Relaxed structures: Pb4S3Se

In Pb4S3Se, every Pb atom was replaced by Ge or Cd. Each began in the structure of Pb4S3Se, and the atoms and the lattice relaxed within its symmetry.

Cd4S3Se (R-3m), relaxed in PBEsol:
{"group": "R-3m", "cell": {"a": 3.854, "c": 37.864}, "sites": [["Cd", "6c", 0, 0, 0.1259], ["Cd", "6c", 0, 0, 0.3777], ["S", "3b", 0, 0, 0.5], ["S", "6c", 0, 0, 0.2483], ["Se", "3a", 0, 0, 0]]}
